Crystal record: PbCaTiRuO6 (I-4)

PbCaTiRuO6 was modelled from SrCaRu2O6 (I-42m; itself made from SrRuO3 by substitution) by replacing Sr by Pb, then replacing 50% of the Ru by Ti in an ordered pattern.

Method
PBE: plane-wave DFT (VASP), gave the structure
MACE-MPA-0: machine-learned potential, relaxed for itself
LDA: plane-wave DFT (Quantum ESPRESSO), at the PBE geometry

Computing times, on virtual CPUs of a shared server
Method | k-points | One run
PBE (VASP) | 8×8×8 | not given
LDA (Quantum ESPRESSO) | 8×8×8 | 5.2 min on 6 CPUs
MACE-MPA-0 | n/a | under 1 s on 1 CPU
One run is the wall time to compute the 10-atom cell from scratch, at fixed geometry with those k-points, plus any analysis of its bands, orbitals and charges, which differs between methods.

The density of states is a broadened average over interpolated bands, and can be 20% or more from the value at the Fermi level itself. PBE often misses the gap of magnetic compounds like this one. Bulk PbCaTiRuO6 was computed with parallel spins. At its relaxed geometry under PBE, one antiparallel start ends about 95 meV per magnetic atom higher, and no other order was tried.

Structure
data_PbCaTiRuO6
_symmetry_space_group_name_H-M 'I-4'
_symmetry_Int_Tables_number 82
_cell_length_a 5.519
_cell_length_b 5.519
_cell_length_c 7.943
_cell_angle_alpha 90
_cell_angle_beta 90
_cell_angle_gamma 90
loop_
_atom_site_label
_atom_site_fract_x
_atom_site_fract_y
_atom_site_fract_z
O1 0.2018 0.2043 0.2418
O2 0 0.5 0.0013
Ca1 0 0 0
Pb1 0 0 0.5
Ti1 0 0.5 0.25
Ru1 0.5 0 0.25

Properties
Property | Method and value
Formation energy (eV/atom) | PBE gives −2.053, MACE-MPA-0 gives −2.183
Spin moment per atom (μB) | PBE gives 0.20, LDA gives 0.00
Volume per atom (Å³) | PBE gives 12.10, MACE-MPA-0 gives 12.21
Density of states within 0.4 eV of E_F (states/eV per atom) | PBE gives 0.30, LDA gives 0.53

It has no band gap in PBE, and the states at the Fermi level are mainly Ru d and O p.

Stability
At 0 K, MACE-MPA-0 finds it unstable, with imaginary vibration at the zone centre (down to 80i cm⁻¹).